Relaxed structures: Cd3ZnSe2Te2

In Cd3ZnSe2Te2, one Te atom in 8 was replaced by As, Sb or Bi. All runs used one cell of 32 atoms, in which the atoms and the lattice relaxed.

As substituting for Te in Cd3ZnSe2Te2 (Amm2), 1 in 8, relaxed in r2SCAN:
32
Lattice="0 -8.8131 -0.002 8.652 4.4079 6.2557 -8.652 4.4079 6.2557" pbc="T T T"
Cd -0.011 -2.257 3.289
Cd 4.337 -2.257 3.289
Cd -4.36 2.248 3.25
Cd -0.011 2.236 3.265
Cd 4.337 2.236 3.265
Se -4.331 -0.015 4.629
Se 0.024 -0.003 4.679
Se 4.302 -0.003 4.679
Se -4.34 -4.383 4.807
Se 0.001 -4.423 4.855
Se 4.325 -4.423 4.855
Cd -6.489 0.004 6.142
Cd -2.171 0.003 6.14
Cd 6.497 0.003 6.14
Zn -6.489 -4.401 6.151
Zn -2.178 -4.408 6.151
Zn 6.504 -4.408 6.151
Cd 2.163 0.166 6.268
Zn 2.163 4.262 6.286
Te -6.489 -2.283 7.742
Te -2.157 -2.287 7.735
Te 2.163 -2.274 7.694
Te 6.483 -2.287 7.735
Te -6.489 2.29 7.748
Te -2.137 2.288 7.75
As 2.163 2.308 7.708
Te 6.463 2.288 7.75
Cd 0.189 2.172 9.399
Cd 4.137 2.172 9.399
Cd 0.034 6.656 9.506
Se 0.005 4.392 10.885
Se 0.014 0.025 11.063

As substituting for Te in Cd3ZnSe2Te2 (Amm2), 1 in 8, relaxed in PBEsol:
32
Lattice="0 -8.7358 -0.0011 8.5753 4.3686 6.1995 -8.5753 4.3686 6.1995" pbc="T T T"
Cd -4.323 2.227 3.221
Cd -0.012 2.216 3.235
Cd 4.3 2.216 3.235
Cd -0.011 -2.238 3.257
Cd 4.298 -2.238 3.257
Se -4.291 -0.017 4.589
Se 0.025 -0.004 4.639
Se 4.263 -0.004 4.639
Se 0.004 -4.384 4.811
Se 4.284 -4.384 4.811
Se -4.3 -4.344 4.76
Zn -6.431 -4.363 6.092
Zn -2.16 -4.371 6.094
Zn 6.448 -4.371 6.094
Cd -6.431 0.004 6.09
Cd -2.151 0.006 6.091
Cd 6.438 0.006 6.091
Cd 2.144 0.159 6.215
Zn 2.144 4.226 6.222
Te 2.144 -2.255 7.623
As 2.144 2.284 7.642
Te -6.431 -2.263 7.675
Te -2.136 -2.266 7.668
Te 6.424 -2.266 7.668
Te -6.431 2.269 7.68
Te -2.118 2.269 7.685
Te 6.406 2.269 7.685
Cd 0.183 2.15 9.315
Cd 4.104 2.15 9.315
Cd 0.036 6.595 9.42
Se 0.003 4.352 10.789
Se 0.013 0.024 10.959

Sb substituting for Te in Cd3ZnSe2Te2 (Amm2), 1 in 8, relaxed in r2SCAN:
32
Lattice="0 -8.7637 0.0083 8.7443 4.376 6.3085 -8.7443 4.376 6.3085" pbc="T T T"
Cd -4.444 -2.244 3.29
Cd -0.015 -2.236 3.253
Cd 4.388 -2.236 3.253
Cd -4.378 2.226 3.282
Cd -0.012 2.224 3.254
Cd 4.384 2.224 3.254
Se -4.356 0.002 4.726
Se 0.003 -0.008 4.696
Se 4.369 -0.008 4.696
Se -4.366 -4.396 4.911
Se -0.013 -4.379 4.865
Se 4.385 -4.379 4.865
Zn 2.186 -4.463 6.167
Zn -6.558 -4.389 6.231
Zn -2.181 -4.39 6.231
Zn 6.553 -4.39 6.231
Cd -6.558 -0.005 6.188
Cd -2.169 0.009 6.207
Cd 2.186 0.038 6.196
Cd 6.541 0.009 6.207
Te -6.558 -2.274 7.819
Te -2.17 -2.272 7.817
Te 2.186 -2.302 7.808
Te 6.542 -2.272 7.817
Te -6.558 2.264 7.818
Te -2.153 2.275 7.829
Sb 2.186 2.286 7.838
Te 6.525 2.275 7.829
Cd 0.072 2.133 9.599
Cd 0.006 6.602 9.59
Se -0.016 4.378 11.035
Se -0.006 -0.02 11.219

Sb substituting for Te in Cd3ZnSe2Te2 (Amm2), 1 in 8, relaxed in PBEsol:
32
Lattice="0 -8.6874 0.0107 8.6631 4.3362 6.2512 -8.6631 4.3362 6.2512" pbc="T T T"
Cd -0.019 -2.215 3.22
Cd 4.35 -2.215 3.22
Cd -4.34 2.201 3.248
Cd -0.011 2.203 3.226
Cd 4.342 2.203 3.226
Cd -4.405 -2.228 3.266
Se -4.316 -0.001 4.687
Se 0.003 -0.009 4.657
Se 4.329 -0.009 4.657
Se -0.012 -4.339 4.818
Se 4.344 -4.339 4.818
Se -4.325 -4.362 4.863
Zn 2.166 -4.421 6.11
Cd -6.497 -0.007 6.14
Cd 2.166 0.031 6.148
Zn -6.497 -4.353 6.17
Zn -2.159 -4.353 6.17
Zn 6.49 -4.353 6.17
Cd -2.149 0.009 6.16
Cd 6.48 0.009 6.16
Te 2.166 -2.285 7.739
Te -6.497 2.244 7.75
Te -6.497 -2.257 7.753
Te -2.151 -2.254 7.75
Te 6.482 -2.254 7.75
Te -2.126 2.257 7.761
Sb 2.166 2.265 7.765
Te 6.457 2.257 7.761
Cd 0.073 2.108 9.517
Cd 0.008 6.537 9.499
Se -0.016 4.335 10.938
Se -0.006 -0.025 11.115

Bi substituting for Te in Cd3ZnSe2Te2 (Amm2), 1 in 8, relaxed in r2SCAN:
32
Lattice="0 -8.7717 0.0126 8.76 4.377 6.3257 -8.76 4.377 6.3257" pbc="T T T"
Cd -0.028 -2.232 3.239
Cd 4.408 -2.232 3.239
Cd -4.379 2.22 3.29
Cd -0.01 2.223 3.256
Cd 4.391 2.223 3.256
Cd -4.414 -2.255 3.36
Se -0.005 -0.011 4.697
Se 4.385 -0.011 4.697
Se -4.359 0.011 4.76
Se -4.367 -4.422 4.947
Se -0.021 -4.375 4.859
Se 4.401 -4.375 4.859
Zn 2.19 -4.419 6.121
Cd -6.57 -0.007 6.212
Cd -2.163 0.01 6.232
Cd 2.19 -0.011 6.179
Cd 6.543 0.01 6.232
Zn -6.57 -4.404 6.265
Zn -2.176 -4.398 6.258
Zn 6.556 -4.398 6.258
Te -6.57 -2.279 7.842
Te -2.172 -2.275 7.84
Te 2.19 -2.318 7.837
Te 6.552 -2.275 7.84
Te -6.57 2.26 7.845
Te -2.138 2.277 7.851
Bi 2.19 2.299 7.868
Te 6.518 2.277 7.851
Cd -0.001 6.597 9.616
Cd 0.034 2.122 9.685
Se -0.021 4.388 11.086
Se -0.013 -0.045 11.272

Bi substituting for Te in Cd3ZnSe2Te2 (Amm2), 1 in 8, relaxed in PBEsol:
32
Lattice="0 -8.6899 0.0137 8.6799 4.3353 6.2711 -8.6799 4.3353 6.2711" pbc="T T T"
Cd -0.032 -2.209 3.206
Cd 4.372 -2.209 3.206
Cd -0.01 2.201 3.227
Cd 4.35 2.201 3.227
Cd -4.374 -2.236 3.338
Cd -4.34 2.195 3.257
Se -4.318 0.01 4.723
Se -0.006 -0.013 4.66
Se 4.346 -0.013 4.66
Se -0.022 -4.332 4.812
Se 4.362 -4.332 4.812
Se -4.328 -4.385 4.902
Zn 2.17 -4.372 6.06
Cd 2.17 -0.017 6.132
Zn -6.51 -4.364 6.205
Zn -2.153 -4.357 6.198
Zn 6.493 -4.357 6.198
Cd -6.51 -0.007 6.165
Cd -2.142 0.011 6.185
Cd 6.482 0.011 6.185
Te -6.51 -2.26 7.777
Te -2.153 -2.256 7.775
Te 2.17 -2.3 7.774
Te 6.493 -2.256 7.775
Te -6.51 2.239 7.781
Te -2.109 2.257 7.787
Bi 2.17 2.279 7.801
Te 6.449 2.257 7.787
Cd 0 6.531 9.529
Cd 0.034 2.099 9.609
Se -0.022 4.345 10.994
Se -0.012 -0.05 11.173
